Computed properties of Ta4AlTe4Se4 (F-43m)

This crystal was modelled from Ta4GaTe4Se4 (F-43m) by replacing Ga by Al.

Method
Structure relaxed by r2SCAN in our DFT code. Relaxed separately: PBE (VASP), the machine-learned potential MACE-MPA-0 and PBEsol (our DFT code).

Computing times, on virtual CPUs of a shared Intel Xeon (Granite Rapids) server
Method | k-points | One run
r2SCAN (our DFT code) | 5×5×5 | 2.6 min on 1 CPU
r2SCAN (VASP) | 5×5×5 | not given
PBE (VASP) | 5×5×5 | not given
PBEsol (our DFT code) | 5×5×5 | 28 s on 1 CPU
r2SCAN (our DFT code, second run) | 5×5×5 | 68 s on 1 CPU
MACE-MPA-0 | n/a | under 1 s on 1 CPU
One run is the wall time to compute the 13-atom cell from scratch, at fixed geometry with those k-points, plus any analysis of its bands, orbitals and charges, which differs between methods.

The density of states is a broadened average over interpolated bands, and can be 20% or more from the value at the Fermi level itself. The orbitals' densities at the program's own Fermi level add up to more than the r2SCAN density of states. Two such values in three are over 10% too low, and some by half.

Structure
data_Ta4AlTe4Se4
_symmetry_space_group_name_H-M 'F-43m'
_symmetry_Int_Tables_number 216
_cell_length_a 10.973
_cell_length_b 10.973
_cell_length_c 10.973
_cell_angle_alpha 90
_cell_angle_beta 90
_cell_angle_gamma 90
loop_
_atom_site_label
_atom_site_fract_x
_atom_site_fract_y
_atom_site_fract_z
Al1 0.25 0.25 0.25
Se1 0.1201 0.1201 0.6201
Te1 0.1143 0.1143 0.1143
Ta1 0.1527 0.1527 0.8473

Properties
Property | Method and value
Formation energy (eV/atom) | r2SCAN gives −0.707, PBE gives −0.596, MACE-MPA-0 gives −0.629, PBEsol gives −0.604
Volume per atom (Å³) | r2SCAN gives 25.41, PBE gives 25.74, MACE-MPA-0 gives 25.75, PBEsol gives 24.57
Bulk modulus (GPa) | MACE-MPA-0 gives 63
Density of states within 0.4 eV of E_F (states/eV per atom) | r2SCAN gives 0.40, PBE gives 0.42, PBEsol gives 0.41

It has no band gap in r2SCAN, and the states at the Fermi level are mainly Ta d.

Stability
At 0 K, MACE-MPA-0 finds no imaginary vibration at the zone centre.